Relaxed structures: CoGe

Films of CoGe with (100) faces were cut to different thicknesses. Each has the bulk's composition, and bare surfaces. The in-plane lattice was held at the bulk's, and all atoms relaxed.

The (100) surface of CoGe (C2/m), 5.7 Å film, relaxed in PBEsol:
8
Lattice="4.8636 0 0 0 3.7108 0 0 0 17.4821" pbc="T T F"
Co 2.684 1.855 6.573
Ge 0.252 1.855 6.664
Ge 2.684 0 7.895
Co 1.468 1.855 8.741
Co 3.9 1.855 8.741
Ge 0.252 0 9.587
Ge 2.684 1.855 10.819
Co 0.252 1.855 10.909

The (100) surface of CoGe (C2/m), 11.4 Å film, relaxed in PBEsol:
16
Lattice="4.8636 0 0 0 3.7108 0 0 0 23.1681" pbc="T T F"
Ge 0.233 1.855 6.647
Co 2.7 1.855 6.561
Ge 2.681 0 7.879
Co 1.434 1.855 8.694
Co 3.868 1.855 8.763
Ge 0.268 0 9.527
Ge 2.65 1.855 10.822
Co 0.249 1.855 10.969
Co 1.724 0 12.199
Ge 4.186 0 12.346
Ge 1.705 1.855 13.641
Co 2.969 0 14.405
Co 0.539 0 14.474
Ge 4.155 1.855 15.289
Ge 1.74 0 16.521
Co 4.137 0 16.608

The (100) surface of CoGe (C2/m), 17.1 Å film, relaxed in PBEsol:
24
Lattice="4.8636 0 0 0 3.7108 0 0 0 28.8542" pbc="T T F"
Ge 0.235 1.855 6.648
Co 2.7 1.855 6.563
Ge 2.685 0 7.88
Co 1.435 1.855 8.697
Co 3.871 1.855 8.763
Ge 0.27 0 9.529
Ge 2.649 1.855 10.819
Co 0.248 1.855 10.975
Co 1.725 0 12.19
Ge 4.168 0 12.34
Ge 1.697 1.855 13.629
Co 0.505 0 14.427
Co 2.936 0 14.427
Ge 4.176 1.855 15.225
Ge 1.705 0 16.515
Co 4.147 0 16.665
Co 0.761 1.855 17.88
Ge 3.223 1.855 18.035
Ge 0.739 0 19.325
Co 2.002 1.855 20.092
Co 4.437 1.855 20.157
Ge 3.188 0 20.974
Ge 0.774 1.855 22.207
Co 3.173 1.855 22.291
